Relaxed structures: AlPt

Films of AlPt with (110) faces were cut to different thicknesses. Each has the bulk's composition, and bare surfaces. The in-plane lattice was held at the bulk's, and all atoms relaxed.

The (110) surface of AlPt (Pm-3m), 6.5 Å film, relaxed in PBEsol (VASP):
6
Lattice="3.0604 0 0 0 4.328 0 0 0 17.3339" pbc="T T F"
Al 1.53 0 6.444
Pt 0 2.164 6.643
Pt 0 0 8.667
Al 1.53 2.164 8.667
Pt 0 2.164 10.691
Al 1.53 0 10.89

The (110) surface of AlPt (Pm-3m), 10.8 Å film, relaxed in PBEsol (VASP):
10
Lattice="3.0604 0 0 0 4.328 0 0 0 21.6678" pbc="T T F"
Al 1.53 0 6.457
Pt 0 2.164 6.633
Al 1.53 2.164 8.649
Pt 0 0 8.738
Al 1.53 0 10.834
Pt 0 2.164 10.834
Pt 0 0 12.93
Al 1.53 2.164 13.019
Pt 0 2.164 15.035
Al 1.53 0 15.211
